Relaxed structures: RbC2O2

In RbC2O2, one C atom in 12 was replaced by N, Si or As. All runs used one cell of 30 atoms, in which the atoms and the lattice relaxed.

RbC2O2 (P-1), relaxed in r2SCAN (VASP) (doubtful: two programs disagree under PBEsol):
{"group": "P-1", "cell": {"a": 4.531, "b": 6.293, "c": 6.298, "alpha": 65.68, "beta": 87.6, "gamma": 87.58}, "sites": [["C", "2i", 0.1059, 0.4426, 0.6588], ["C", "2i", 0.1059, 0.6589, 0.4428], ["O", "2i", 0.2296, 0.3712, 0.8518], ["O", "2i", 0.2296, 0.852, 0.3716], ["Rb", "2i", 0.2953, 0.8456, 0.8456]]}

RbC2O2 (started in P-1), relaxed in PBEsol (VASP) (doubtful: two programs disagree under PBEsol):
{"group": "C2/m", "cell": {"a": 11.047, "b": 6.875, "c": 4.38, "beta": 90.85}, "sites": [["C", "8j", 0.0524, 0.3926, 0.8972], ["O", "8j", 0.1159, 0.2618, 0.7767], ["Rb", "4i", 0.1606, 0, 0.2949]]}

N substituting for C in RbC2O2 (P-1), 1 in 12, spin-polarized, relaxed in r2SCAN (VASP):
30
Lattice="5.13 3.2969 4.4406 -5.4828 3.4868 4.6007 -0.0364 -6.8227 4.5363" pbc="T T T"
Rb -1.744 -0.025 3.214
O 1.206 -1.82 3.497
O 0.974 1.73 3.459
C 0.318 2.654 4.007
C 0.48 -4.184 4.06
C 0.514 -2.708 4.055
C -0.64 -4.155 5.021
C -0.608 -2.681 5.011
C -0.8 2.685 4.967
O 3.955 1.602 5.493
O -1.493 1.805 5.534
O -1.329 -5.039 5.589
O -1.263 -1.76 5.565
Rb 1.477 0.012 5.834
Rb -3.927 3.446 5.921
Rb 3.451 -3.528 7.681
Rb -1.842 0.021 7.698
O 0.913 4.865 7.884
O 1.007 -1.815 7.958
O 0.814 1.715 7.98
O -4.354 -1.619 8.103
C 0.315 -2.695 8.53
C 0.265 4.1 8.605
N 0.406 2.666 8.806
C -0.799 -2.663 9.498
C -0.85 4.15 9.545
C -0.784 2.696 9.639
O -1.443 -1.745 10.069
O -1.406 1.743 10.119
Rb 1.347 -0.04 10.321

Si substituting for C in RbC2O2 (P-1), 1 in 12, relaxed in r2SCAN (VASP):
30
Lattice="5.7875 3.3613 4.1057 -6.0799 3.6276 4.1997 0.0812 -7.0457 4.1936" pbc="T T T"
Rb -1.49 -0.235 2.895
O 1.252 -1.865 3.069
O 1.101 1.741 3.397
C 0.67 -4.256 3.664
C 0.634 -2.782 3.669
C 0.397 2.693 3.819
C -0.912 2.798 4.483
C -0.435 -4.285 4.647
C -0.437 -2.807 4.684
O 4.122 1.3 4.87
O -1.775 1.966 4.879
O -1.106 -5.195 5.194
O -1.077 -1.916 5.301
Rb 1.756 -0.197 5.509
Rb -4.054 3.794 5.46
Rb -2.277 0.096 6.971
Rb 4.016 -3.67 7.071
O -4.712 -1.5 7.286
O 0.528 5.622 7.548
O 1.799 1.74 7.585
O 1.489 -2.074 7.655
Si 0.619 2.695 7.931
C 0.157 4.476 7.904
C 0.607 -2.885 8.029
C -1.076 4.129 8.623
C -0.724 -2.776 8.662
C -1.043 2.667 8.727
O -1.473 -1.826 9.011
O -1.918 1.906 9.22
Rb 2.195 -0.205 9.721

Si substituting for C in RbC2O2 (P-1), 1 in 12, relaxed in PBEsol (VASP) (doubtful: it relaxed to a cell whose proportions differ from the given one's by over 8%):
30
Lattice="6.0655 3.4043 4.2338 -6.1171 3.596 4.0354 0.1429 -6.9986 4.1305" pbc="T T T"
Rb -1.465 -0.254 2.827
O 1.401 -1.82 3.148
O 1.266 1.758 3.379
C 0.787 -4.22 3.677
C 0.738 -2.746 3.694
C 0.54 2.698 3.801
C -0.791 2.783 4.432
C -0.399 -4.267 4.566
C -0.408 -2.788 4.623
O -1.666 1.941 4.788
O 4.329 1.344 4.932
O -1.123 -5.178 5.048
O -1.107 -1.912 5.202
Rb -3.959 3.733 5.312
Rb 1.991 -0.136 5.491
Rb -2.163 0.104 6.896
Rb 4.235 -3.607 7.109
O -4.569 -1.476 7.178
O 2.075 1.809 7.544
O 1.688 -2.004 7.636
O 0.749 5.7 7.56
Si 0.87 2.753 7.883
C 0.382 4.541 7.882
C 0.799 -2.829 7.977
C -0.87 4.159 8.549
C -0.552 -2.741 8.577
C -0.827 2.696 8.633
O -1.326 -1.806 8.922
O -1.714 1.919 9.082
Rb 2.462 -0.127 9.644

As substituting for C in RbC2O2 (P-1), 1 in 12, spin-polarized, relaxed in r2SCAN (VASP) (doubtful: two programs disagree under PBEsol):
30
Lattice="5.6713 3.2698 4.0441 -6.1292 3.6223 4.301 0.0781 -7.0215 4.265" pbc="T T T"
Rb -1.475 -0.206 3.017
O 1.252 -1.884 3.139
O 1 1.71 3.515
C 0.638 -4.275 3.75
C 0.638 -2.798 3.751
C 0.274 2.686 3.846
C -1.08 2.843 4.402
C -0.435 -4.275 4.762
C -0.401 -2.797 4.796
O -2.007 2.062 4.751
O 4.124 1.222 4.958
O -1.095 -5.185 5.323
O -0.99 -1.885 5.429
Rb 1.738 -0.238 5.645
Rb -4.215 3.794 5.571
Rb -2.529 0.046 6.776
Rb 3.957 -3.747 7.12
O -4.846 -1.563 7.473
As 0.337 2.383 7.484
O 0.412 5.401 7.53
O 1.457 -2.104 7.774
C -0.061 4.302 7.862
O 1.855 1.82 8.049
C 0.519 -2.872 8.105
C -0.845 -2.714 8.656
C -1.242 4.015 8.658
C -1.225 2.563 8.77
O -1.593 -1.757 8.986
O -1.997 1.79 9.353
Rb 2.137 -0.275 9.9

As substituting for C in RbC2O2 (P-1), 1 in 12, spin-polarized, relaxed in PBEsol (VASP) (doubtful: it relaxed to a cell whose proportions differ from the given one's by over 8%):
30
Lattice="6.0107 3.3939 4.3879 -6.0371 3.5836 4.1655 0.1583 -6.9158 4.2207" pbc="T T T"
Rb -1.464 -0.184 3.005
O 1.5 -1.78 3.353
O 1.248 1.767 3.517
C 0.82 -4.173 3.843
C 0.81 -2.697 3.881
C 0.509 2.71 3.914
C -0.831 2.808 4.53
C -0.37 -4.202 4.726
C -0.342 -2.723 4.803
O -1.726 1.987 4.878
O -1.109 -5.11 5.191
O 4.454 1.384 5.293
O -1.019 -1.835 5.388
Rb -3.994 3.699 5.487
Rb 2.049 -0.1 5.704
Rb -2.109 0.131 7.068
Rb 4.2 -3.571 7.394
O -4.482 -1.461 7.471
As 0.645 2.579 7.46
O 0.839 5.586 7.74
O 1.705 -1.921 7.869
O 2.154 1.861 7.894
C 0.333 4.481 8.003
C 0.799 -2.734 8.191
C -0.548 -2.637 8.798
C -0.83 2.706 8.844
C -0.831 4.159 8.811
O -1.299 -1.706 9.199
O -1.569 1.898 9.439
Rb 2.436 0.003 9.915
